Relaxed structures: HfSnGe2Si2N8

One point defect at a time was put into HfSnGe2Si2N8: Si vacancy (site 2 of 2); Ge vacancy (site 1 of 2). The perfect cell has 28 atoms. Its lattice was held, and the atoms relaxed.

HfSnGe2Si2N8 (P1), relaxed in r2SCAN (VASP):
28
Lattice="0.0769 -4.9402 -4.5858 -0.0526 5.0529 -4.6999 7.0885 -0.0895 -0.0187" pbc="T T T"
Ge 0.802 -1.105 -8.134
Si 1.686 1.916 -7.521
N 1.77 0.214 -7.277
N 6.838 -2.271 -6.925
N 5.262 0.314 -6.944
Hf 3.546 -0.694 -6.807
N 3.968 -2.669 -6.487
N 0.359 2.372 -6.535
Ge 2.722 -3.755 -5.653
Ge 6.201 1.197 -5.719
Si 3.534 3.189 -5.263
Si 0.055 -1.763 -5.197
N 6.877 4.518 -4.892
N 3.397 -0.434 -4.825
N 0.157 -0.044 -4.797
N 4.951 2.234 -4.603
N 1.471 -2.718 -4.536
Sn 5.549 -4.261 -4.171
N 5.785 -2.241 -4.181
Sn 1.94 0.78 -4.218
N 2.176 2.801 -4.229
Ge 4.334 -1.206 -3.5
Si 5.218 1.815 -2.887
N 5.302 0.113 -2.644
N 3.282 -2.282 -2.272
N 1.705 0.302 -2.291
Hf 7.078 -0.795 -2.173
N 3.689 -0.145 -0.163

A neutral Si vacancy (site 2 of 2) in HfSnGe2Si2N8 (P1), 28-atom cell, spin-polarized, relaxed in r2SCAN (VASP):
27
Lattice="0.0769 -4.9402 -4.5858 -0.0526 5.0529 -4.6999 7.0885 -0.0895 -0.0187" pbc="T T T"
N 6.747 -2.238 -7.016
N 1.499 0.088 -7.027
Hf 3.42 -0.768 -6.888
N 5.115 0.364 -6.934
N 4.022 -2.686 -6.418
N 0.271 2.362 -6.125
Ge 2.717 -3.753 -5.69
Ge 6.046 1.157 -5.637
Si 0.059 -1.735 -5.338
Si 3.58 3.258 -5.2
N 6.932 4.574 -5.008
N 1.546 -2.526 -4.879
N 3.362 -0.509 -4.845
N 0.115 -0.072 -4.787
N 3.571 4.969 -4.719
N 4.855 2.193 -4.533
Sn 1.914 0.829 -4.363
Sn 5.574 -4.259 -4.164
N 5.908 -2.246 -4.149
N 2.231 2.842 -4.149
Ge 0.66 3.808 -3.614
Ge 4.415 -1.16 -3.499
Si 5.216 1.797 -2.859
N 5.443 0.12 -2.667
Hf 0.117 -0.879 -2.354
N 1.861 0.172 -2.39
N 3.557 -2.146 -2.189

A neutral Si vacancy (site 2 of 2) in HfSnGe2Si2N8 (P1), 28-atom cell, spin-polarized, relaxed in PBEsol (VASP):
27
Lattice="0.0945 -4.9363 -4.5396 -0.0572 5.0687 -4.6738 7.0812 -0.1055 -0.0285" pbc="T T T"
N 6.751 -2.249 -6.979
Hf 3.405 -0.781 -6.884
N 1.492 0.051 -6.868
N 5.121 0.337 -6.905
N 4.041 -2.686 -6.336
N 0.349 2.313 -6.072
Ge 2.703 -3.73 -5.623
Ge 6.037 1.167 -5.614
Si 0.096 -1.718 -5.302
Si 3.568 3.273 -5.203
N 6.928 4.567 -4.999
N 1.6 -2.443 -4.851
N 3.396 -0.458 -4.823
N 0.062 -0.057 -4.696
N 3.545 4.985 -4.685
N 4.83 2.183 -4.516
Sn 1.883 0.864 -4.413
Sn 5.582 -4.26 -4.164
N 5.936 -2.251 -4.098
N 2.238 2.871 -4.093
Ge 0.647 3.83 -3.577
Ge 4.409 -1.174 -3.465
Si 5.207 1.78 -2.842
N 5.472 0.096 -2.634
N 1.849 0.196 -2.402
Hf 0.157 -0.94 -2.339
N 3.527 -2.144 -2.199

A neutral Ge vacancy (site 1 of 2) in HfSnGe2Si2N8 (P1), 28-atom cell, spin-polarized, relaxed in r2SCAN (VASP):
27
Lattice="0.0769 -4.9402 -4.5858 -0.0526 5.0529 -4.6999 7.0885 -0.0895 -0.0187" pbc="T T T"
Ge 0.771 -1.054 -8.16
Sn 5.779 1.04 -8.219
N 1.784 0.245 -7.194
N 6.95 -2.353 -6.995
Hf 3.647 -0.838 -7.029
N 5.367 0.021 -6.564
N 4.469 -2.668 -5.956
Ge 2.893 -3.823 -5.601
Si 0.124 -1.95 -5.28
Si 3.408 3.283 -5.22
N 3.352 -0.411 -4.986
N 5.335 -2.397 -4.78
N 6.757 4.669 -4.785
N 1.608 -2.796 -4.677
N 1.787 2.84 -4.672
N 3.631 4.922 -4.707
N 0.301 -0.484 -4.438
Sn 1.864 0.814 -4.43
N 4.346 2.556 -3.968
Ge 4.243 -1.104 -3.583
Si 1.739 -3.117 -2.934
N 5.39 0.082 -2.788
Si 5.312 1.8 -2.847
N 0.159 -2.571 -2.507
N 1.927 0.425 -2.405
N 3.313 -2.247 -2.302
Hf 0.116 -0.605 -2.096

A neutral Ge vacancy (site 1 of 2) in HfSnGe2Si2N8 (P1), 28-atom cell, spin-polarized, relaxed in PBEsol (VASP):
27
Lattice="0.0945 -4.9363 -4.5396 -0.0572 5.0687 -4.6738 7.0812 -0.1055 -0.0285" pbc="T T T"
Sn 5.749 1.016 -8.168
Ge 0.782 -1.039 -8.076
N 1.799 0.268 -7.102
Hf 3.669 -0.843 -6.992
N 6.975 -2.369 -6.931
N 5.345 0.034 -6.491
N 4.488 -2.656 -5.898
Ge 2.925 -3.821 -5.571
Si 0.138 -1.932 -5.185
Si 3.402 3.285 -5.201
N 3.348 -0.44 -4.953
N 6.766 4.68 -4.773
N 5.327 -2.407 -4.733
N 1.768 2.854 -4.669
N 3.623 4.931 -4.672
N 1.66 -2.781 -4.648
Sn 1.839 0.808 -4.461
N 0.256 -0.439 -4.387
N 4.338 2.549 -3.956
Ge 4.241 -1.112 -3.538
Si 1.77 -3.113 -2.908
Si 5.315 1.797 -2.831
N 5.364 0.074 -2.725
N 0.168 -2.553 -2.537
N 1.959 0.409 -2.422
N 3.324 -2.26 -2.286
Hf 0.137 -0.586 -2.109
